Computed properties of CaOF (C2/m)

The starting structure is a calculated one from the Open Quantum Materials Database.

r2SCAN: meta-GGA DFT (VASP), gave the structure
HSE06: hybrid DFT (Quantum ESPRESSO), at the r2SCAN geometry

Computing times, on virtual CPUs of a shared AMD EPYC server
Method | k-points | One run
r2SCAN (VASP) | 8×8×4 | not given
revTPSS (VASP) | 8×8×4 | not given
HSE06 (Quantum ESPRESSO) | 4×4×2 | 2.8 min on 8 CPUs
DD-r2SCANH (VASP) | 4×4×2 | not given
HSE06+BSE (VASP) | 9×9×5 | not given
One run is the wall time to compute the 6-atom cell from scratch, at fixed geometry with those k-points, plus any analysis of its bands, orbitals and charges, which differs between methods. One run of DD-r2SCANH (VASP) leaves out the run for its permittivity. The time of a method with +BSE in its name includes its semilocal bands and screening, but not the run whose gap it borrows.

For the thermal conductivity, force constants were fitted to randomly displaced supercells, with k-meshes of their own, for the phonons' Boltzmann equation with three-phonon, four-phonon and isotope scattering. The crystal is perfect, ordered and at its 0 K volume, and conduction and scattering by electrons are left out. With r2SCAN or PBEsol, half of about 90 measured crystals came within a fifth and nine in ten within a factor of 2, not counting the softest and most anharmonic, for which no value is given. Heat that tunnels between modes is added, by Wigner's formula. Where no program gave Born charges under r2SCAN, PBEsol's were used, which in eleven tests changed a value by up to 4%. A learned potential lacks long-range dipole forces, and is typically 10 to 25% from DFT.

The crystal is monoclinic (C2/m). Its primitive cell in fractional coordinates:
a, b, c = 3.764, 3.764, 6.304 Å; α, β, γ = 96.64°, 96.64°, 63.11°
O 0.4291 0.4291 0.5855
O 0.5709 0.5709 0.4145
F 0.1574 0.1574 0.872
F 0.8426 0.8426 0.128
Ca 0.2043 0.2043 0.2539
Ca 0.7957 0.7957 0.7461

At 0 K, r2SCAN finds no imaginary vibration at the zone centre.

Method | Band gap (eV) | Formation energy (eV/atom) | Volume per atom (Å³) | Mean lattice thermal conductivity at 300 K (W/(m K))
r2SCAN | 4.13 | −3.227 | 13.16 | 10.56
HSE06 | 5.67 | n/a | n/a | n/a

In r2SCAN the gap is indirect; the valence edge is mainly O p; the conduction edge is mainly O p. The hybrid DD-r2SCANH in the program VASP disagrees on the band gap, giving 8.08 eV. Excitons were added by the Bethe-Salpeter equation (HSE06+BSE, in VASP), on PBEsol bands moved rigidly to the gap of HSE06. In tests, such excitons' binding energies lay up to 35% above those of published calculations. The ions are held still. In a polar crystal their screening weakens the real binding, at times severalfold if it is well under 1 eV. In HSE06+BSE, the lowest direct exciton's binding energy is 3.69 eV. The binding energy counts from the smallest direct gap, and that exciton is dark or weak.